Relaxed structures: Y2ScNiCu2Al3

In Y2ScNiCu2Al3, one Cu atom in 8 was replaced by Pd, Cd or Au. All runs used one cell of 36 atoms, in which the atoms and the lattice relaxed.

Y2ScNiCu2Al3 (Amm2), relaxed in PBEsol:
{"group": "Amm2", "cell": {"a": 3.898, "b": 11.88, "c": 6.824}, "sites": [["Al", "2b", 0.5, 0, 0.0301], ["Al", "4e", 0.5, 0.1152, 0.6713], ["Cu", "4e", 0.5, 0.1593, 0.2961], ["Ni", "2a", 0, 0, 0.7828], ["Sc", "2a", 0, 0, 0.3872], ["Y", "4d", 0, 0.2056, 0.9997]]}

Y2ScNiCu2Al3 (Amm2), relaxed in HSE06:
{"group": "Amm2", "cell": {"a": 3.981, "b": 11.959, "c": 6.881}, "sites": [["Al", "2b", 0.5, 0, 0.0252], ["Al", "4e", 0.5, 0.1135, 0.6734], ["Cu", "4e", 0.5, 0.1586, 0.2961], ["Ni", "2a", 0, 0, 0.7813], ["Sc", "2a", 0, 0, 0.3909], ["Y", "4d", 0, 0.2046, 0.9988]]}

Y2ScNiCu2Al3 (Amm2), relaxed in HISS:
{"group": "Amm2", "cell": {"a": 3.989, "b": 11.935, "c": 6.874}, "sites": [["Al", "2b", 0.5, 0, 0.0238], ["Al", "4e", 0.5, 0.113, 0.6742], ["Cu", "4e", 0.5, 0.1585, 0.296], ["Ni", "2a", 0, 0, 0.7809], ["Sc", "2a", 0, 0, 0.3915], ["Y", "4d", 0, 0.2046, 0.9988]]}

Pd substituting for Cu in Y2ScNiCu2Al3 (Amm2), 1 in 8, relaxed in r2SCAN:
36
Lattice="7.9462 0 0 3.9731 0.0033 -6.8514 0 11.9272 -0.0058" pbc="T T T"
Y 3.978 9.473 -6.852
Y 7.942 9.473 -6.852
Y 3.971 2.457 -6.846
Y 7.948 2.457 -6.846
Sc 3.978 5.969 -6.089
Sc 7.942 5.969 -6.089
Cu 5.96 4.081 -5.462
Cu 9.933 4.082 -5.455
Cu 5.96 7.858 -5.457
Cu 9.933 7.855 -5.456
Ni 3.973 11.926 -5.359
Ni 7.946 11.926 -5.359
Al 5.96 1.35 -4.646
Al 9.933 1.355 -4.599
Al 5.96 10.565 -4.621
Al 9.933 10.566 -4.607
Al 5.96 5.975 -3.612
Al 9.933 5.972 -3.611
Y 3.973 3.526 -3.431
Y 7.947 3.526 -3.431
Y 3.975 8.416 -3.425
Y 7.945 8.416 -3.425
Sc 3.981 11.921 -2.675
Sc 7.938 11.921 -2.675
Cu 1.987 1.889 -2.035
Pd 5.96 1.898 -2.031
Cu 1.987 10.041 -2.037
Cu 5.96 10.032 -2.03
Ni 3.974 5.968 -1.931
Ni 7.945 5.968 -1.931
Al 1.987 4.608 -1.192
Al 5.96 4.626 -1.184
Al 1.987 7.319 -1.185
Al 5.96 7.324 -1.182
Al 1.987 0 -0.191
Al 5.96 11.902 -0.16

Pd substituting for Cu in Y2ScNiCu2Al3 (Amm2), 1 in 8, relaxed in PBEsol:
36
Lattice="7.8086 0 0 3.9043 0.0035 -6.8367 0 11.8926 -0.0061" pbc="T T T"
Y 3.904 2.451 -6.832
Y 7.808 2.451 -6.832
Y 3.907 9.442 -6.837
Y 7.805 9.442 -6.837
Sc 3.907 5.952 -6.068
Sc 7.806 5.952 -6.068
Cu 5.856 4.064 -5.449
Cu 9.761 4.061 -5.444
Cu 5.856 7.844 -5.443
Cu 9.761 7.843 -5.442
Ni 3.904 11.89 -5.355
Ni 7.809 11.89 -5.355
Al 5.856 1.365 -4.624
Al 9.761 1.368 -4.583
Al 5.856 10.517 -4.601
Al 9.761 10.518 -4.591
Al 5.856 5.957 -3.627
Al 9.761 5.956 -3.626
Y 3.902 3.513 -3.424
Y 7.811 3.513 -3.424
Y 3.906 8.394 -3.418
Y 7.807 8.394 -3.418
Sc 3.91 11.889 -2.659
Sc 7.803 11.889 -2.659
Cu 1.952 1.895 -2.028
Pd 5.856 1.902 -2.026
Cu 1.952 10 -2.029
Cu 5.856 9.993 -2.025
Ni 3.905 5.951 -1.936
Ni 7.808 5.951 -1.936
Al 1.952 4.578 -1.179
Al 5.856 4.593 -1.173
Al 1.952 7.316 -1.175
Al 5.856 7.319 -1.172
Al 1.952 -0.001 -0.21
Al 5.856 11.867 -0.186

Pd substituting for Cu in Y2ScNiCu2Al3 (Amm2), 1 in 8, relaxed in HSE06:
36
Lattice="7.9593 0 0 3.9797 0.0031 -6.8896 0 11.9785 -0.0055" pbc="T T T"
Y 7.97 2.457 -6.881
Y 11.929 2.457 -6.881
Y 3.983 9.523 -6.883
Y 7.956 9.523 -6.883
Sc 3.984 5.993 -6.141
Sc 7.955 5.993 -6.141
Cu 5.969 4.098 -5.496
Cu 9.949 4.099 -5.479
Cu 5.969 7.895 -5.484
Cu 9.949 7.889 -5.484
Ni 3.979 11.978 -5.387
Ni 7.96 11.978 -5.387
Al 5.969 1.355 -4.67
Al 5.969 10.609 -4.656
Al 9.949 1.357 -4.625
Al 9.949 10.618 -4.638
Al 5.969 6.003 -3.624
Al 9.949 5.995 -3.617
Y 3.987 3.548 -3.441
Y 7.952 3.548 -3.441
Y 3.98 8.442 -3.437
Y 7.959 8.442 -3.437
Sc 4.007 11.978 -2.703
Sc 7.932 11.978 -2.703
Cu 1.99 1.894 -2.045
Pd 5.969 1.912 -2.042
Cu 1.99 10.092 -2.047
Cu 5.969 10.063 -2.039
Ni 3.981 5.993 -1.94
Ni 7.958 5.993 -1.94
Al 1.99 4.628 -1.206
Al 5.969 4.641 -1.2
Al 1.99 7.348 -1.196
Al 5.969 7.349 -1.194
Al 1.99 0.004 -0.178
Al 5.969 11.961 -0.159

Pd substituting for Cu in Y2ScNiCu2Al3 (Amm2), 1 in 8, relaxed in HISS:
36
Lattice="7.9671 0 0 3.9836 0.0027 -6.8852 0 11.9618 -0.0047" pbc="T T T"
Y 7.977 2.455 -6.875
Y 11.941 2.455 -6.875
Y 3.987 9.508 -6.879
Y 7.963 9.508 -6.879
Sc 3.988 5.985 -6.139
Sc 7.963 5.985 -6.139
Cu 5.975 4.093 -5.492
Cu 9.959 4.095 -5.474
Cu 5.975 7.882 -5.48
Cu 9.959 7.875 -5.48
Ni 3.983 11.961 -5.381
Ni 7.968 11.961 -5.381
Al 5.975 1.346 -4.673
Al 5.975 10.6 -4.658
Al 9.959 1.349 -4.627
Al 9.959 10.609 -4.639
Al 5.975 5.995 -3.612
Al 9.959 5.987 -3.604
Y 3.99 3.543 -3.439
Y 7.96 3.543 -3.439
Y 3.983 8.43 -3.435
Y 7.967 8.43 -3.435
Sc 4.009 11.959 -2.705
Sc 7.942 11.959 -2.705
Cu 1.992 1.889 -2.043
Pd 5.975 1.905 -2.04
Cu 1.992 10.079 -2.045
Cu 5.975 10.052 -2.036
Ni 3.985 5.984 -1.936
Ni 7.966 5.984 -1.936
Al 1.992 4.628 -1.21
Al 5.975 4.642 -1.203
Al 1.992 7.331 -1.199
Al 5.975 7.332 -1.198
Al 1.992 0.004 -0.17
Al 5.975 11.944 -0.148

Cd substituting for Cu in Y2ScNiCu2Al3 (Amm2), 1 in 8, relaxed in r2SCAN:
36
Lattice="8.0006 0 0 4.0003 0.0039 -6.8887 0 11.9377 -0.0068" pbc="T T T"
Y 4.003 9.478 -6.889
Y 7.998 9.478 -6.889
Y 4.076 2.471 -6.839
Y 7.925 2.471 -6.839
Sc 4.002 5.986 -6.133
Sc 7.998 5.986 -6.133
Cu 6 4.107 -5.456
Cu 10.001 4.097 -5.525
Cu 6 7.86 -5.491
Cu 10.001 7.872 -5.484
Ni 3.999 11.919 -5.389
Ni 8.002 11.919 -5.389
Al 6 1.335 -4.692
Al 10.001 1.355 -4.667
Al 10.001 10.54 -4.654
Al 6 10.582 -4.621
Al 6 5.963 -3.62
Al 10.001 6.011 -3.633
Y 3.924 3.573 -3.47
Y 8.077 3.573 -3.47
Y 4.019 8.416 -3.446
Y 7.982 8.416 -3.446
Sc 3.876 11.883 -2.718
Sc 8.124 11.883 -2.718
Cu 2 1.904 -2.045
Cd 6 1.878 -2.041
Cu 2 9.986 -2.04
Cu 6 10.082 -2.045
Ni 3.999 5.988 -1.937
Ni 8.002 5.988 -1.937
Al 2 4.645 -1.187
Al 6 4.653 -1.178
Al 2 7.343 -1.198
Al 6 7.337 -1.189
Al 2 11.912 -0.188
Al 6 11.88 -0.13

Cd substituting for Cu in Y2ScNiCu2Al3 (Amm2), 1 in 8, relaxed in PBEsol:
36
Lattice="7.893 0 0 3.9465 0.0048 -6.856 0 11.8732 -0.0083" pbc="T T T"
Y 3.951 9.427 -6.856
Y 7.888 9.427 -6.856
Y 4.018 2.459 -6.804
Y 7.821 2.459 -6.804
Sc 3.951 5.956 -6.098
Sc 7.889 5.956 -6.098
Cu 9.866 4.068 -5.496
Cu 5.92 7.83 -5.464
Cu 9.866 7.84 -5.461
Cu 5.92 4.073 -5.431
Ni 3.945 11.855 -5.369
Ni 7.894 11.855 -5.369
Al 5.92 1.348 -4.661
Al 9.866 1.366 -4.634
Al 5.92 10.507 -4.594
Al 9.866 10.467 -4.626
Al 5.92 5.933 -3.625
Al 9.866 5.979 -3.638
Y 3.872 3.553 -3.457
Y 7.968 3.553 -3.457
Y 3.962 8.373 -3.432
Y 7.877 8.373 -3.432
Sc 3.828 11.816 -2.698
Sc 8.012 11.816 -2.698
Cu 1.973 1.903 -2.032
Cd 5.92 1.876 -2.03
Cu 1.973 9.927 -2.031
Cu 5.92 10.011 -2.034
Ni 3.944 5.955 -1.936
Ni 7.895 5.955 -1.936
Al 1.973 4.599 -1.174
Al 5.92 4.614 -1.165
Al 1.973 7.317 -1.186
Al 5.92 7.318 -1.178
Al 5.92 11.815 -0.15
Al 1.973 11.85 -0.207

Cd substituting for Cu in Y2ScNiCu2Al3 (Amm2), 1 in 8, relaxed in HSE06:
36
Lattice="8.047 0 0 4.0235 0.0026 -6.9224 0 11.9605 -0.0045" pbc="T T T"
Y 4.105 2.458 -6.867
Y 7.965 2.458 -6.867
Y 4.024 9.507 -6.914
Y 8.047 9.507 -6.914
Sc 4.02 5.993 -6.182
Sc 8.05 5.993 -6.182
Cu 10.059 4.09 -5.553
Cu 6.035 4.115 -5.475
Cu 6.035 7.875 -5.515
Cu 10.059 7.886 -5.506
Ni 4.021 11.941 -5.409
Ni 8.049 11.941 -5.409
Al 6.035 1.332 -4.711
Al 10.059 1.362 -4.702
Al 6.035 10.602 -4.651
Al 10.059 10.562 -4.681
Al 6.035 5.974 -3.622
Al 10.059 6.021 -3.635
Y 3.948 3.589 -3.477
Y 8.123 3.589 -3.477
Y 4.043 8.421 -3.454
Y 8.027 8.421 -3.454
Sc 3.897 11.912 -2.752
Sc 8.174 11.912 -2.752
Cu 2.012 1.912 -2.053
Cu 6.035 10.11 -2.054
Cd 6.035 1.883 -2.045
Cu 2.012 10.002 -2.044
Ni 4.023 5.999 -1.941
Ni 8.047 5.999 -1.941
Al 2.012 4.659 -1.2
Al 6.035 4.656 -1.194
Al 6.035 7.346 -1.2
Al 2.012 7.354 -1.208
Al 2.012 11.93 -0.174
Al 6.035 11.912 -0.117

Cd substituting for Cu in Y2ScNiCu2Al3 (Amm2), 1 in 8, relaxed in HISS:
36
Lattice="8.0516 0 0 4.0258 0.0023 -6.9181 0 11.9391 -0.004" pbc="T T T"
Y 4.106 2.455 -6.863
Y 7.971 2.455 -6.863
Y 4.025 9.487 -6.909
Y 8.052 9.487 -6.909
Sc 4.023 5.982 -6.183
Sc 8.055 5.982 -6.183
Cu 10.064 4.085 -5.55
Cu 6.039 4.109 -5.47
Cu 6.039 7.859 -5.511
Cu 10.064 7.868 -5.502
Ni 4.024 11.919 -5.403
Ni 8.053 11.919 -5.403
Al 6.039 1.323 -4.711
Al 10.064 1.353 -4.702
Al 6.039 10.588 -4.652
Al 10.064 10.551 -4.68
Al 6.039 5.964 -3.611
Al 10.064 6.009 -3.624
Y 3.952 3.58 -3.475
Y 8.126 3.58 -3.475
Y 4.045 8.407 -3.453
Y 8.033 8.407 -3.453
Sc 3.903 11.892 -2.751
Sc 8.175 11.892 -2.751
Cu 2.013 1.908 -2.05
Cu 6.039 10.094 -2.052
Cd 6.039 1.88 -2.043
Cu 2.013 9.986 -2.041
Ni 4.026 5.989 -1.936
Ni 8.052 5.989 -1.936
Al 2.013 4.655 -1.205
Al 6.039 4.651 -1.198
Al 2.013 7.335 -1.212
Al 6.039 7.327 -1.206
Al 2.013 11.908 -0.166
Al 6.039 11.892 -0.108

Au substituting for Cu in Y2ScNiCu2Al3 (Amm2), 1 in 8, relaxed in r2SCAN:
36
Lattice="7.3772 0 0 3.6886 0.0045 -7.1004 0 12.4269 -0.0078" pbc="T T T"
Y 3.712 2.593 -7.067
Y 7.354 2.593 -7.067
Sc 3.693 6.23 -6.276
Sc 7.373 6.23 -6.276
Cu 5.533 4.29 -5.655
Cu 9.222 4.29 -5.672
Cu 5.533 8.18 -5.66
Cu 9.222 8.179 -5.658
Ni 3.69 12.421 -5.59
Ni 7.376 12.421 -5.59
Al 5.533 1.409 -4.77
Al 5.533 10.996 -4.756
Al 9.222 10.994 -4.762
Al 9.222 1.409 -4.737
Al 5.533 6.223 -3.801
Al 9.222 6.236 -3.803
Y 3.664 3.67 -3.576
Y 7.401 3.67 -3.576
Y 3.692 8.792 -3.559
Y 7.374 8.792 -3.559
Sc 3.659 12.388 -2.735
Sc 7.406 12.388 -2.735
Cu 1.844 1.957 -2.104
Au 5.533 1.963 -2.102
Cu 1.844 10.448 -2.106
Cu 5.533 10.456 -2.107
Ni 3.689 6.219 -2.048
Ni 7.377 6.219 -2.048
Al 1.844 4.804 -1.199
Al 5.533 4.817 -1.189
Al 1.844 7.636 -1.206
Al 5.533 7.637 -1.203
Al 1.844 12.422 -0.248
Al 5.533 12.393 -0.221
Y 0.002 9.839 -0.01
Y 3.687 9.839 -0.01

Au substituting for Cu in Y2ScNiCu2Al3 (Amm2), 1 in 8, relaxed in PBEsol:
36
Lattice="7.3383 0 0 3.6692 0.0054 -7.0515 0 12.303 -0.0094" pbc="T T T"
Y 3.694 2.562 -7.015
Y 7.314 2.562 -7.015
Sc 3.673 6.169 -6.238
Sc 7.335 6.169 -6.238
Cu 5.504 4.235 -5.613
Cu 9.173 4.234 -5.632
Cu 5.504 8.111 -5.62
Cu 9.173 8.111 -5.619
Ni 3.67 12.297 -5.553
Ni 7.338 12.297 -5.553
Al 5.504 1.418 -4.733
Al 9.173 1.417 -4.701
Al 5.504 10.867 -4.719
Al 9.173 10.863 -4.727
Al 5.504 6.162 -3.789
Al 9.173 6.176 -3.792
Y 3.644 3.641 -3.55
Y 7.364 3.641 -3.55
Y 3.672 8.7 -3.533
Y 7.335 8.7 -3.533
Sc 3.639 12.266 -2.722
Sc 7.368 12.266 -2.722
Cu 1.835 1.952 -2.086
Au 5.504 1.955 -2.085
Cu 1.835 10.332 -2.091
Cu 5.504 10.34 -2.091
Ni 3.669 6.158 -2.035
Ni 7.338 6.158 -2.035
Al 1.835 4.736 -1.187
Al 5.504 4.746 -1.179
Al 1.835 7.58 -1.195
Al 5.504 7.581 -1.192
Al 1.835 12.298 -0.261
Al 5.504 12.269 -0.236
Y 0.002 9.746 -0.008
Y 3.667 9.746 -0.008

Au substituting for Cu in Y2ScNiCu2Al3 (Amm2), 1 in 8, relaxed in HSE06:
36
Lattice="7.3504 0 0 3.6752 0.0047 -7.1522 0 12.4923 -0.0082" pbc="T T T"
Y 3.697 2.599 -7.117
Y 7.329 2.599 -7.117
Sc 3.679 6.261 -6.334
Sc 7.347 6.261 -6.334
Cu 5.513 4.306 -5.694
Cu 9.188 4.304 -5.708
Cu 5.513 8.229 -5.698
Cu 9.188 8.225 -5.697
Ni 3.676 12.489 -5.629
Ni 7.349 12.489 -5.629
Al 5.513 1.425 -4.798
Al 9.188 1.423 -4.777
Al 5.513 11.051 -4.799
Al 9.188 11.054 -4.798
Al 5.513 6.257 -3.827
Al 9.188 6.266 -3.826
Y 3.655 3.69 -3.595
Y 7.371 3.69 -3.595
Y 3.677 8.837 -3.583
Y 7.348 8.837 -3.583
Sc 3.653 12.461 -2.763
Sc 7.373 12.461 -2.763
Cu 1.838 1.974 -2.113
Au 5.513 1.979 -2.113
Ni 3.678 6.25 -2.06
Ni 7.348 6.25 -2.06
Cu 1.838 10.5 -2.117
Cu 5.513 10.503 -2.119
Al 1.838 4.824 -1.214
Al 5.513 4.825 -1.207
Al 1.838 7.679 -1.221
Al 5.513 7.681 -1.22
Al 1.838 12.484 -0.245
Al 5.513 12.467 -0.23
Y 0 9.895 -0.008
Y 3.675 9.895 -0.008

Au substituting for Cu in Y2ScNiCu2Al3 (Amm2), 1 in 8, relaxed in HISS:
36
Lattice="7.3242 0 0 3.6621 0.005 -7.1579 0 12.4907 -0.0087" pbc="T T T"
Y 3.684 2.6 -7.121
Y 7.303 2.6 -7.121
Sc 3.666 6.261 -6.343
Sc 7.32 6.261 -6.343
Cu 5.493 4.308 -5.697
Cu 9.155 4.306 -5.712
Cu 5.493 8.227 -5.702
Cu 9.155 8.222 -5.701
Ni 3.663 12.488 -5.632
Ni 7.323 12.488 -5.632
Al 5.493 1.421 -4.801
Al 9.155 1.418 -4.783
Al 5.493 11.053 -4.807
Al 9.155 11.058 -4.805
Al 5.493 6.257 -3.828
Al 9.155 6.265 -3.825
Y 3.642 3.687 -3.598
Y 7.344 3.687 -3.598
Y 3.664 8.838 -3.586
Y 7.322 8.838 -3.586
Sc 3.64 12.46 -2.768
Sc 7.346 12.46 -2.768
Cu 1.831 1.973 -2.113
Au 5.493 1.978 -2.113
Ni 3.666 6.248 -2.06
Ni 7.32 6.248 -2.06
Cu 1.831 10.501 -2.118
Cu 5.493 10.503 -2.119
Al 1.831 4.828 -1.218
Al 5.493 4.826 -1.212
Al 1.831 7.674 -1.226
Al 5.493 7.675 -1.225
Al 1.831 12.482 -0.241
Al 5.493 12.468 -0.228
Y 0 9.892 -0.008
Y 3.662 9.892 -0.008
